Crystal record: Sm2FeAl6P4 (R-3m)

The starting structure is that of Dy2PtAl6Si4 (R-3m), with Dy replaced by Sm, Pt replaced by Fe, and Si replaced by P.

Method
VASP relaxed the atoms and the lattice in PBE, with PBE PAW potentials (Al, P, Fe_pv, Sm_3), a 520 eV cutoff, Gaussian smearing of 0.1 eV and 7×7×7 k-points along the computed cell's own vectors. The spins are collinear and spin–orbit coupling is left out, so no moment has an orbital part. An atom's moment is the part within a sphere round it, so the atoms' moments needn't add up to the cell's.

Computing times, on virtual CPUs of a shared Intel Xeon server
Method | k-points | Work | Runs | Total CPU time
PBE (VASP) | 7×7×7 | 1 cell of 13 atoms, relaxed | 7 | 10 h
A total includes any relaxation, mostly from another method's geometry, and further runs for band edges, spin states, other properties or references, whose cells and meshes can differ.

The 4f electrons of Sm are frozen in the core, as in Sm³⁺, so no computed moment includes theirs. By Hund's rules the free ion has 0.71 μB, from spin and orbit together, and a crystal's field can lower that. The PBE formation energy is against the pure elements, each relaxed by the same method, and has no fitted corrections. In a test on known compounds, such values lay typically 0.05 eV per atom from measured enthalpies, and over 0.18 in one case of ten. It doesn't show whether the crystal is stable against other compounds.

Structure
The crystal is trigonal (R-3m). Its 13-atom cell in extended XYZ format, in Å:
13
Lattice="-4.0813 0 0 2.0406 -3.5345 0 2.0406 1.1782 16.8363" pbc="T T T"
Al 0 -2.356 14.494
Al 0 0 2.343
Al 0 0 16.208
Al 0 -2.356 7.434
Al 0 0 9.402
Al 0 -2.356 0.628
P 0 0 13.4
P 0 0 6.995
P 0 -2.356 9.841
P 0 -2.356 3.437
Fe 0 0 0
Sm 2.041 -1.178 11.627
Sm -2.041 -1.178 5.209

Spin moments in μB, without the 4f electrons of Sm, in the same order of atoms:
PBE: 0.00 0.00 0.00 0.00 0.00 0.00 0.00 0.00 0.00 0.00 0.00 0.00 0.00

Results
Property | Method and value
Net spin moment of the 13-atom cell, without the 4f electrons of Sm | PBE gives 0.00 μB
Formation energy | PBE gives −0.567 eV/atom
Volume | PBE gives 18.68 Å³ per atom

In PBE the state given has no atom with a moment of 0.1 μB or more, and no gap or one of under 0.1 eV. Its spins started with sizes of 3 μB on Fe. The crystal was first relaxed from a start with parallel spins, and two other patterns of signs were then tried at that geometry. Both ended with much the same moments as the first. An order that wasn't tried may lie lower. The relaxation kept the symmetry of the atoms and their starting spins. Any distortions of under 0.02 Å were then averaged out.